Relaxed structures: Ca3Ti2O7

In Ca3Ti2O7, every Ca atom was replaced by Sr or Ba. Each began in the structure of Ca3Ti2O7, and the atoms and the lattice relaxed within its symmetry.

Ca3Ti2O7 (Imm2), unstable to distortion according to a learned potential, relaxed in PBEsol (Quantum ESPRESSO):
{"group": "Imm2", "cell": {"a": 3.831, "b": 19.29, "c": 3.894}, "sites": [["Ca", "2a", 0, 0, 0.991], ["Ca", "4d", 0, 0.1851, 0.9455], ["O", "2b", 0, 0.5, 0.8728], ["O", "4d", 0, 0.0986, 0.396], ["O", "4d", 0, 0.2999, 0.8764], ["O", "4d", 0, 0.4003, 0.402], ["Ti", "4d", 0, 0.3988, 0.9306]]}

Ca3Ti2O7 (Imm2), unstable to distortion according to a learned potential, relaxed in r2SCAN (VASP):
{"group": "Imm2", "cell": {"a": 3.847, "b": 19.517, "c": 3.864}, "sites": [["Ca", "2a", 0, 0, 0.0409], ["Ca", "4d", 0, 0.1851, 0.0735], ["O", "2b", 0, 0.5, 0.1092], ["O", "4d", 0, 0.0985, 0.5965], ["O", "4d", 0, 0.3006, 0.1027], ["O", "4d", 0, 0.4012, 0.5924], ["Ti", "4d", 0, 0.3994, 0.0774]]}

Sr3Ti2O7 (I4/mmm), relaxed in PBEsol (Quantum ESPRESSO):
{"group": "I4/mmm", "cell": {"a": 3.887, "c": 20.219}, "sites": [["O", "2b", 0, 0, 0.5], ["O", "4e", 0, 0, 0.3058], ["O", "8g", 0, 0.5, 0.0963], ["Sr", "2a", 0, 0, 0], ["Sr", "4e", 0, 0, 0.1842], ["Ti", "4e", 0, 0, 0.4022]]}

Sr3Ti2O7 (Imm2), held on the lattice of Ca3Ti2O7, relaxed in PBEsol (Quantum ESPRESSO):
{"group": "Imm2", "cell": {"a": 3.83, "b": 19.288, "c": 3.895}, "sites": [["O", "2b", 0, 0.5, 0.0867], ["O", "4d", 0, 0.0963, 0.5863], ["O", "4d", 0, 0.3033, 0.0866], ["O", "4d", 0, 0.4039, 0.5864], ["Sr", "2a", 0, 0, 0.086], ["Sr", "4d", 0, 0.1834, 0.0861], ["Ti", "4d", 0, 0.4013, 0.086]]}

Sr3Ti2O7 (Imm2), held on the lattice of Ca3Ti2O7, relaxed in r2SCAN (VASP):
{"group": "Imm2", "cell": {"a": 3.847, "b": 19.516, "c": 3.864}, "sites": [["O", "2b", 0, 0.5, 0.9144], ["O", "4d", 0, 0.0961, 0.4137], ["O", "4d", 0, 0.304, 0.9144], ["O", "4d", 0, 0.4039, 0.4139], ["Sr", "2a", 0, 0, 0.9133], ["Sr", "4d", 0, 0.1841, 0.9134], ["Ti", "4d", 0, 0.4017, 0.9131]]}
